Relaxed structures: W4Mo3

A uniaxial stress strained W4Mo3 along [010]. Positive strain is tensile. Indices refer to the conventional cell of the ordered crystal (Fmm2). On the cubic axes of the simpler crystal in which Mo and W aren't told apart, [010] is of the type <110>. The atoms and the rest of the lattice relaxed, so that the only stress is the imposed one.

W4Mo3 (Fmm2), relaxed in rSCAN (VASP):
{"group": "Fmm2", "cell": {"a": 3.163, "b": 4.473, "c": 31.344}, "sites": [["Mo", "4a", 0, 0, 0.1426], ["Mo", "4a", 0, 0, 0.4288], ["Mo", "4a", 0, 0, 0], ["W", "4a", 0, 0, 0.2857], ["W", "4a", 0, 0, 0.5712], ["W", "4a", 0, 0, 0.7141], ["W", "4a", 0, 0, 0.8575]]}

W4Mo3 (Fmm2), -2% uniaxial strain along [010], relaxed in PBEsol (VASP):
{"group": "Fmm2", "cell": {"a": 3.16, "b": 4.359, "c": 31.412}, "sites": [["Mo", "4a", 0, 0, 0.1426], ["Mo", "4a", 0, 0, 0.4289], ["Mo", "4a", 0, 0, 0.9999], ["W", "4a", 0, 0, 0.2857], ["W", "4a", 0, 0, 0.5712], ["W", "4a", 0, 0, 0.714], ["W", "4a", 0, 0, 0.8576]]}

W4Mo3 (Fmm2), -2% uniaxial strain along [010], relaxed in rSCAN (VASP):
{"group": "Fmm2", "cell": {"a": 3.177, "b": 4.384, "c": 31.587}, "sites": [["Mo", "4a", 0, 0, 0.1427], ["Mo", "4a", 0, 0, 0.4288], ["Mo", "4a", 0, 0, 0], ["W", "4a", 0, 0, 0.2857], ["W", "4a", 0, 0, 0.5713], ["W", "4a", 0, 0, 0.7141], ["W", "4a", 0, 0, 0.8575]]}

W4Mo3 (Fmm2), -1% uniaxial strain along [010], relaxed in PBEsol (VASP):
{"group": "Fmm2", "cell": {"a": 3.152, "b": 4.404, "c": 31.292}, "sites": [["Mo", "4a", 0, 0, 0.1426], ["Mo", "4a", 0, 0, 0.4289], ["Mo", "4a", 0, 0, 0.9999], ["W", "4a", 0, 0, 0.2857], ["W", "4a", 0, 0, 0.5712], ["W", "4a", 0, 0, 0.714], ["W", "4a", 0, 0, 0.8576]]}

W4Mo3 (Fmm2), -1% uniaxial strain along [010], relaxed in rSCAN (VASP):
{"group": "Fmm2", "cell": {"a": 3.169, "b": 4.429, "c": 31.466}, "sites": [["Mo", "4a", 0, 0, 0.1427], ["Mo", "4a", 0, 0, 0.4288], ["Mo", "4a", 0, 0, 0], ["W", "4a", 0, 0, 0.2857], ["W", "4a", 0, 0, 0.5712], ["W", "4a", 0, 0, 0.7141], ["W", "4a", 0, 0, 0.8575]]}

W4Mo3 (Fmm2), +1% uniaxial strain along [010], relaxed in PBEsol (VASP):
{"group": "Fmm2", "cell": {"a": 3.139, "b": 4.493, "c": 31.048}, "sites": [["Mo", "4a", 0, 0, 0.1425], ["Mo", "4a", 0, 0, 0.429], ["Mo", "4a", 0, 0, 0.9999], ["W", "4a", 0, 0, 0.2858], ["W", "4a", 0, 0, 0.5712], ["W", "4a", 0, 0, 0.714], ["W", "4a", 0, 0, 0.8577]]}

W4Mo3 (Fmm2), +1% uniaxial strain along [010], relaxed in rSCAN (VASP):
{"group": "Fmm2", "cell": {"a": 3.158, "b": 4.518, "c": 31.222}, "sites": [["Mo", "4a", 0, 0, 0.1426], ["Mo", "4a", 0, 0, 0.4288], ["Mo", "4a", 0, 0, 0], ["W", "4a", 0, 0, 0.2858], ["W", "4a", 0, 0, 0.5712], ["W", "4a", 0, 0, 0.7141], ["W", "4a", 0, 0, 0.8576]]}

W4Mo3 (Fmm2), +2% uniaxial strain along [010], relaxed in PBEsol (VASP):
{"group": "Fmm2", "cell": {"a": 3.133, "b": 4.537, "c": 30.932}, "sites": [["Mo", "4a", 0, 0, 0.1425], ["Mo", "4a", 0, 0, 0.429], ["Mo", "4a", 0, 0, 0.9999], ["W", "4a", 0, 0, 0.2858], ["W", "4a", 0, 0, 0.5711], ["W", "4a", 0, 0, 0.7139], ["W", "4a", 0, 0, 0.8577]]}

W4Mo3 (Fmm2), +2% uniaxial strain along [010], relaxed in rSCAN (VASP):
{"group": "Fmm2", "cell": {"a": 3.153, "b": 4.563, "c": 31.102}, "sites": [["Mo", "4a", 0, 0, 0.1426], ["Mo", "4a", 0, 0, 0.4289], ["Mo", "4a", 0, 0, 0], ["W", "4a", 0, 0, 0.2858], ["W", "4a", 0, 0, 0.5712], ["W", "4a", 0, 0, 0.714], ["W", "4a", 0, 0, 0.8576]]}

W4Mo3 (Fmm2), +2% uniaxial strain along [010], other dimensions held, relaxed in PBEsol (VASP):
{"group": "Fmm2", "cell": {"a": 3.145, "b": 4.537, "c": 31.169}, "sites": [["Mo", "4a", 0, 0, 0.1426], ["Mo", "4a", 0, 0, 0.4289], ["Mo", "4a", 0, 0, 0], ["W", "4a", 0, 0, 0.2858], ["W", "4a", 0, 0, 0.5712], ["W", "4a", 0, 0, 0.714], ["W", "4a", 0, 0, 0.8576]]}

W4Mo3 (Fmm2), +2% uniaxial strain along [010], other dimensions held, relaxed in rSCAN (VASP):
{"group": "Fmm2", "cell": {"a": 3.163, "b": 4.563, "c": 31.344}, "sites": [["Mo", "4a", 0, 0, 0], ["Mo", "4a", 0, 0, 0.1426], ["Mo", "4a", 0, 0, 0.4288], ["W", "4a", 0, 0, 0.2857], ["W", "4a", 0, 0, 0.5712], ["W", "4a", 0, 0, 0.7141], ["W", "4a", 0, 0, 0.8575]]}
